Orthorhombic Mn2CuPd6 from first principles

Mn2CuPd6 was built from Mn2FePd6 (Fmmm) by replacing Fe by Cu.

Method
PBEsol: plane-wave DFT (VASP), gave the structure

Computing times, on virtual CPUs of a shared Intel Xeon server
Method | k-points | One run
PBEsol (VASP) | 9×9×9 | 4 min on 12 CPUs
One run is the wall time to compute the 9-atom cell from scratch, at fixed geometry with those k-points, plus any analysis of its bands, orbitals and charges, which differs between methods.

The formation energy's elemental references include antiferromagnetic fcc Mn. The density of states is a broadened average over interpolated bands, and can be 20% or more from the value at the Fermi level itself. The spins were started parallel, and another order may lie lower.

Structure
The crystal is orthorhombic (Fmmm). Its primitive cell in extended XYZ format, in Å:
9
Lattice="3.9086 0 0 -1.9543 -5.4905 0 -1.9543 0 -5.8651" pbc="T T T"
Mn 1.954 0 -1.873
Mn 0 0 -3.992
Cu 0 0 0
Pd 1.954 -1.778 0
Pd 0 -3.712 0
Pd 0 -3.752 -3.9
Pd 0 -1.738 -1.966
Pd 1.954 -1.738 -3.9
Pd -1.954 -3.752 -1.966

Properties
Property | PBEsol
Formation energy (eV/atom) | −0.154
Spin moment per atom (μB) | 1.00
Volume per atom (Å³) | 13.99
Density of states at E_F (states/eV per atom) | 0.70

It has no band gap in PBEsol, and the states at the Fermi level are mainly Pd d and Mn d. The machine-learned potential SevenNet-0 has no result, as it relaxes the crystal to another structure.